LaMg2AuIn (I4mm)

LaMg2AuIn was built from SrMg2AuIn (I4mm) by replacing Sr by La.

PBEsol: plane-wave DFT, gave the structure
HSE06: hybrid DFT, relaxed for itself

Computing times, on virtual CPUs of a shared AMD EPYC server
Method | k-points | One run
PBEsol | 8×8×8 | 41 s on 1 CPU
r2SCAN | 8×8×8 | 61 s on 1 CPU
HSE06 | 7×7×7 | 71 s on 4 CPUs
HISS+SOC | 7×7×7 | 2.7 min on 16 CPUs
One run is the wall time to compute the 5-atom cell from scratch, at fixed geometry with those k-points, plus any analysis of its bands, orbitals and charges, which differs between methods.

A machine-learned potential finds that this structure, once disturbed, distorts and gains at least 6 meV per atom. The plasma energy is the unscreened one, from the bands' slopes on the Fermi surface, which was sampled on a fine grid of its own, and not on the k-mesh. It is not the plasmon's energy, which is shifted by transitions between bands. Among metals that have been measured, Drude fits to optical data mostly come within 10% of such values for simple and noble metals. They are up to about 40% lower for transition metals and their compounds, and lower still for strongly correlated ones. The mean over directions is a root mean square, and can be far from the value in any one direction: here the values in the basal plane and along c differ by a factor of up to 1.7. Spin-orbit coupling can matter with Au: in tests on metals with 5d elements, it lowered the plasma energy by 5% typically and 17% at most. The product ρλ of resistivity and mean free path follows from the Fermi surface alone, which was sampled on a fine grid of its own, and not on the k-mesh. It assumes one mean free path λ for all electrons, and gives neither ρ nor λ by itself. The smaller it is, the less resistivity a thin film's or wire's surfaces add. As a guide to real films it is rough: among metals that have been measured, fits to resistivity against thickness match it for some, and are larger for most, at times tenfold. The mean over directions is a harmonic one, and can be far from the value in any one direction: here the values in the basal plane and along c differ by a factor of up to 2.6. Spin-orbit coupling can matter with Au: in tests on W and Pt, it raised ρλ by 10 to 25%. HSE06 tends to make a metal's bands too wide and its moments too large, so a GGA is often nearer to measurement.

Property | Method and value
Formation energy (eV/atom) | PBEsol gives −0.483, HSE06 gives −0.536
Volume per atom (Å³) | PBEsol gives 24.27, HSE06 gives 25.11
Drude plasma energy (mean over directions), in eV | PBEsol gives 4.40
Resistivity times mean free path, ρλ (mean over directions), in 10⁻¹⁶ Ω m² | PBEsol gives 13.5

It has no band gap in PBEsol. It has none in HSE06 or HISS+SOC either.

At 0 K, PBEsol finds it unstable against strain.

The crystal is tetragonal (I4mm). Its primitive cell in JSON:
{"lattice_angstrom": [[-4.3674, 0.0, 0.0], [0.0, 4.3674, 0.0], [2.1837, -2.1837, -6.3628]], "species": ["Mg", "Mg", "La", "In", "Au"], "fractional": [[0.7649, 0.2649, 0.5298], [0.2649, 0.7649, 0.5298], [0.9989, 0.9989, 0.9978], [0.6113, 0.6113, 0.2225], [0.3959, 0.3959, 0.7918]]}